Relaxed structures: SrNiZnGe2

In SrNiZnGe2, a fraction x of the Sr atoms was replaced by Ba. Every composition used one cell of 10 atoms with 2 of these sites, and the atoms and the lattice relaxed.

SrNiZnGe2 (F222), relaxed in PBEsol (our DFT code):
{"group": "F222", "cell": {"a": 5.879, "b": 5.914, "c": 10.406}, "sites": [["Ge", "8g", 0, 0, 0.375], ["Ni", "4c", 0.25, 0.25, 0.25], ["Sr", "4a", 0, 0, 0], ["Zn", "4d", 0.25, 0.25, 0.75]]}

SrNiZnGe2 (F222), relaxed in GAM (VASP):
{"group": "F222", "cell": {"a": 6.054, "b": 6.086, "c": 10.643}, "sites": [["Ge", "8g", 0, 0, 0.3764], ["Ni", "4c", 0.25, 0.25, 0.25], ["Sr", "4a", 0, 0, 0], ["Zn", "4d", 0.25, 0.25, 0.75]]}

SrNiZnGe2 (F222), relaxed in LDA (VASP):
{"group": "F222", "cell": {"a": 5.825, "b": 5.865, "c": 10.327}, "sites": [["Ge", "8g", 0, 0, 0.3747], ["Ni", "4c", 0.25, 0.25, 0.25], ["Sr", "4a", 0, 0, 0], ["Zn", "4d", 0.25, 0.25, 0.75]]}

SrNiZnGe2 (F222), relaxed in r2SCAN (our DFT code):
{"group": "F222", "cell": {"a": 5.93, "b": 5.962, "c": 10.49}, "sites": [["Ge", "8g", 0, 0, 0.3745], ["Ni", "4c", 0.25, 0.25, 0.25], ["Sr", "4a", 0, 0, 0], ["Zn", "4d", 0.25, 0.25, 0.75]]}

SrNiZnGe2 (F222), relaxed in HSE06 (our DFT code):
{"group": "F222", "cell": {"a": 5.951, "b": 5.99, "c": 10.468}, "sites": [["Ge", "8g", 0, 0, 0.376], ["Ni", "4c", 0.25, 0.25, 0.25], ["Sr", "4a", 0, 0, 0], ["Zn", "4d", 0.25, 0.25, 0.75]]}

BaSrNi2Zn2Ge4 (C222), relaxed in GAM (VASP):
{"group": "C222", "cell": {"a": 6.191, "b": 10.674, "c": 6.213}, "sites": [["Ba", "2a", 0, 0, 0], ["Ge", "4g", 0, 0.3698, 0], ["Ge", "4h", 0, 0.1245, 0.5], ["Ni", "4k", 0.25, 0.25, 0.2609], ["Sr", "2c", 0, 0.5, 0.5], ["Zn", "4k", 0.25, 0.25, 0.7409]]}

BaSrNi2Zn2Ge4 (C222), relaxed in LDA (VASP):
{"group": "C222", "cell": {"a": 5.925, "b": 10.414, "c": 5.959}, "sites": [["Ba", "2a", 0, 0, 0], ["Ge", "4g", 0, 0.3686, 0], ["Ge", "4h", 0, 0.1265, 0.5], ["Ni", "4k", 0.25, 0.25, 0.2572], ["Sr", "2c", 0, 0.5, 0.5], ["Zn", "4k", 0.25, 0.25, 0.7429]]}

BaSrNi2Zn2Ge4 (C222), relaxed in HSE06 (our DFT code):
{"group": "C222", "cell": {"a": 6.044, "b": 10.556, "c": 6.108}, "sites": [["Ba", "2a", 0, 0, 0], ["Ge", "4g", 0, 0.3686, 0], ["Ge", "4h", 0, 0.1249, 0.5], ["Ni", "4k", 0.25, 0.25, 0.2608], ["Sr", "2c", 0, 0.5, 0.5], ["Zn", "4k", 0.25, 0.25, 0.7414]]}

BaNiZnGe2 (F222), relaxed in PBEsol (our DFT code):
{"group": "F222", "cell": {"a": 6.06, "b": 6.062, "c": 10.678}, "sites": [["Ba", "4a", 0, 0, 0], ["Ge", "8g", 0, 0, 0.3672], ["Ni", "4d", 0.25, 0.25, 0.75], ["Zn", "4c", 0.25, 0.25, 0.25]]}

BaNiZnGe2 (F222), relaxed in GAM (VASP):
{"group": "F222", "cell": {"a": 6.304, "b": 6.311, "c": 10.754}, "sites": [["Ba", "4a", 0, 0, 0], ["Ge", "8g", 0, 0, 0.3695], ["Ni", "4c", 0.25, 0.25, 0.25], ["Zn", "4d", 0.25, 0.25, 0.75]]}

BaNiZnGe2 (F222), relaxed in LDA (VASP):
{"group": "F222", "cell": {"a": 6.01, "b": 6.014, "c": 10.588}, "sites": [["Ba", "4a", 0, 0, 0], ["Ge", "8g", 0, 0, 0.3669], ["Ni", "4d", 0.25, 0.25, 0.75], ["Zn", "4c", 0.25, 0.25, 0.25]]}
